Relaxed structures: LiAlS2

Superlattices of LiAlS2 and NaAlS2 were built with (0001) interfaces. Each has n planes of Li and then n of Na, and n was varied. Indices refer to the conventional cell of the ordered crystal (P3m1). Each stands free: its atoms and lattice relaxed, so the two kinds of layer share one in-plane lattice. The two pure crystals are given unstrained, in the same structure.

NaLiAl2S4 (P3m1), 2 + 2 superlattice, relaxed in PBE (VASP):
{"group": "P3m1", "cell": {"a": 3.84, "c": 27.557}, "sites": [["Al", "1c", "2/3", "1/3", 0.2418], ["Al", "1c", "2/3", "1/3", 0.5087], ["Al", "1c", "2/3", "1/3", 0.7419], ["Al", "1c", "2/3", "1/3", 0.9755], ["Li", "1b", "1/3", "2/3", 0.638], ["Li", "1b", "1/3", "2/3", 0.8716], ["Na", "1b", "1/3", "2/3", 0.1181], ["Na", "1b", "1/3", "2/3", 0.3844], ["S", "1b", "1/3", "2/3", 0.0112], ["S", "1b", "1/3", "2/3", 0.2777], ["S", "1b", "1/3", "2/3", 0.5438], ["S", "1b", "1/3", "2/3", 0.7773], ["S", "1c", "2/3", "1/3", 0.1653], ["S", "1c", "2/3", "1/3", 0.4319], ["S", "1c", "2/3", "1/3", 0.6647], ["S", "1c", "2/3", "1/3", 0.8982]]}

NaLiAl2S4 (P3m1), 3 + 3 superlattice, relaxed in PBE (VASP):
{"group": "P3m1", "cell": {"a": 3.84, "c": 41.314}, "sites": [["Al", "1c", "2/3", "1/3", 0.1557], ["Al", "1c", "2/3", "1/3", 0.3332], ["Al", "1c", "2/3", "1/3", 0.5114], ["Al", "1c", "2/3", "1/3", 0.6669], ["Al", "1c", "2/3", "1/3", 0.8226], ["Al", "1c", "2/3", "1/3", 0.9783], ["Li", "1b", "1/3", "2/3", 0.598], ["Li", "1b", "1/3", "2/3", 0.7537], ["Li", "1b", "1/3", "2/3", 0.9093], ["Na", "1b", "1/3", "2/3", 0.073], ["Na", "1b", "1/3", "2/3", 0.2505], ["Na", "1b", "1/3", "2/3", 0.428], ["S", "1b", "1/3", "2/3", 0.0019], ["S", "1b", "1/3", "2/3", 0.1797], ["S", "1b", "1/3", "2/3", 0.3573], ["S", "1b", "1/3", "2/3", 0.5346], ["S", "1b", "1/3", "2/3", 0.6903], ["S", "1b", "1/3", "2/3", 0.846], ["S", "1c", "2/3", "1/3", 0.1047], ["S", "1c", "2/3", "1/3", 0.2823], ["S", "1c", "2/3", "1/3", 0.46], ["S", "1c", "2/3", "1/3", 0.6153], ["S", "1c", "2/3", "1/3", 0.7709], ["S", "1c", "2/3", "1/3", 0.9266]]}
